Monoclinic C6H4Br2O2S from first principles

C6H4Br2O2S was modelled from C6H4Br2O2Se (Pc) by replacing Se by S.

Method
Structure relaxed by HSE06+D3 in the program VASP. Also run on that structure: r2SCAN+rVV10 (VASP). Relaxed separately: r2SCAN+D3(BJ) (our DFT code).

Computing times, on virtual CPUs of a shared AMD EPYC server
Method | k-points | One run
HSE06+D3 (VASP) | 3×1×2 | not given
r2SCAN+D3(BJ) (our DFT code) | 6×2×3 | 2.4 min on 1 CPU
r2SCAN+rVV10 (VASP) | 6×2×3 | not given
MS0 (VASP) | 6×2×3 | not given
DSH (VASP) | 3×1×2 | not given
HSE06+BSE (VASP) | 6×2×3 | not given
One run is the wall time to compute the 30-atom cell from scratch, at fixed geometry with those k-points, plus any analysis of its bands, orbitals and charges, which differs between methods. One run of DSH (VASP) leaves out the run for its permittivity. Semilocal runs correct the energies, forces and stresses of HSE06+D3 (VASP) for a coarse k-mesh, and a single run's time leaves them out. The time of a method with +BSE in its name includes its semilocal bands and screening, but not the run whose gap it borrows.

The formation energy's elemental references include the Br2 molecule, diamond-cubic C and the S8 molecule. HSE06+D3 (VASP): In tests on layered crystals, this functional mostly had a layer's own lattice within 1%, but put the layers 2 to 3% too far apart. The HSE06+D3 k-mesh is coarse, which can put its gap about 0.1 eV off.

Structure
Monoclinic, Pc (No. 7), with a = 4.086 Å, b = 11.303 Å, c = 9.914 Å, β = 110.6°
H 2a (0.920, 0.0806, 0.864), 2a (0.542, 0.0099, 0.326), 2a (0.519, 0.0987, 0.605), 2a (0.933, 0.0409, 0.619)
C 2a (0.063, 0.2984, 0.293), 2a (0.655, 0.2826, 0.044), 2a (0.926, 0.1876, 0.262), 2a (0.689, 0.1785, 0.117), 2a (0.780, 0.0050, 0.802), 2a (0.696, 0.0243, 0.644)
O 2a (0.008, 0.0948, 0.353), 2a (0.520, 0.0768, 0.063)
S 2a (0.906, 0.3923, 0.150)
Br 2a (0.375, 0.3482, 0.470), 2a (0.382, 0.6926, 0.352)

Stability
At 0 K, rVV10 in our DFT code finds no imaginary vibration at the zone centre.

Properties
Property | HSE06+D3 | r2SCAN+D3(BJ) | r2SCAN+rVV10
Band gap (eV) | 4.16 | 3.20 | 3.24
Formation energy (eV/atom) | n/a | −0.188 | n/a
Volume per atom (Å³) | 14.29 | 13.51 | n/a
Harmonic-mean electron mass (m_e) | n/a | n/a | 0.969

In HSE06+D3 the gap is indirect. The hybrid DSH in the program VASP disagrees on the band gap, giving 5.87 eV. The machine-learned potential MACE-MPA-0+D3(BJ) has no result, as it relaxes the parent to another structure. Excitons were added by the Bethe-Salpeter equation (HSE06+BSE, in VASP), on r2SCAN bands moved rigidly to the gap of HSE06+D3. In tests, such excitons' binding energies lay 10 to 90% above those of published calculations. The ions are held still. In a polar crystal their screening weakens the real binding, at times severalfold if it is well under 1 eV. In HSE06+BSE, the lowest direct exciton's binding energy is 1.87 eV. The binding energy counts from the smallest direct gap, and that exciton is dark or weak.